Tetragonal PdAgSb4 from first principles

This crystal was derived from PdAuSn4 (P4/mmm) by replacing Sn by Sb, then replacing Au by Ag.

r2SCAN: meta-GGA DFT (VASP), gave the structure
HSE06: hybrid DFT (VASP), at the r2SCAN geometry
PBEsol: plane-wave DFT (VASP), relaxed for itself
SevenNet-l3i5: machine-learned potential, relaxed for itself

Computing times, on virtual CPUs of a shared AMD EPYC server
Method | k-points | One run
r2SCAN (VASP) | 8×8×6 | not given
r2SCAN (GPAW) | 8×8×6 | 4 min on 8 CPUs
PBEsol (VASP) | 8×8×6 | not given
r2SCAN+rVV10 (VASP) | 8×8×6 | not given
TM (VASP) | 8×8×6 | not given
HSE06 (VASP) | 8×8×6 | not given
HSEsol (VASP) | 8×8×6 | not given
SevenNet-l3i5 | n/a | under 1 s on 1 CPU
PBEsol+DMFT (w2dynamics) | 8×8×6 | not given
One run is the wall time to compute the 6-atom cell from scratch, at fixed geometry with those k-points, plus any analysis of its bands, orbitals and charges, which differs between methods. HSE06 (VASP) takes its exact exchange from every second k-point along each axis. HSEsol (VASP) takes its exact exchange from every second k-point along each axis. DMFT's k-points and times are for primitive cells, which can have fewer atoms, and one run covers its bands and all the iterations of its loop.

HSE06 tends to make a metal's bands too wide and its moments too large, so a GGA is often nearer to measurement. The density of states is a broadened average over interpolated bands, and can be 20% or more from the value at the Fermi level itself.

Formation energy (eV/atom): r2SCAN gives −0.014, PBEsol gives −0.087, SevenNet-l3i5 gives −0.066
Volume per atom (Å³): r2SCAN gives 25.35, PBEsol gives 24.57, SevenNet-l3i5 gives 25.63
Density of states at E_F (states/eV per atom): r2SCAN gives 0.41, HSE06 gives 0.34, PBEsol gives 0.38

It has no band gap in r2SCAN, and the states at the Fermi level are mainly Sb p and Pd d. It has none in HSE06 or HSEsol either. Dynamical mean-field theory (PBEsol+DMFT in w2dynamics; U = 5.1 eV and J = 0.7 eV on Pd d; a static U of 2 eV on Sb p) describes the paramagnet at 600 K. Such results depend on U and J, and some true Mott insulators stay metals. The paramagnet is a Fermi liquid. It has a mass enhancement of 1.0 and no large unscreened d moment.

At 0 K, SevenNet-l3i5 finds it unstable against strain.

The crystal is tetragonal (P4/mmm). Its primitive cell in fractional coordinates:
a, b, c = 4.742, 4.742, 6.764 Å; α, β, γ = 90°, 90°, 90°
Pd 0 0 0
Sb 0 0.5 0.2357
Sb 0 0.5 0.7643
Sb 0.5 0 0.2357
Sb 0.5 0 0.7643
Ag 0.5 0.5 0.5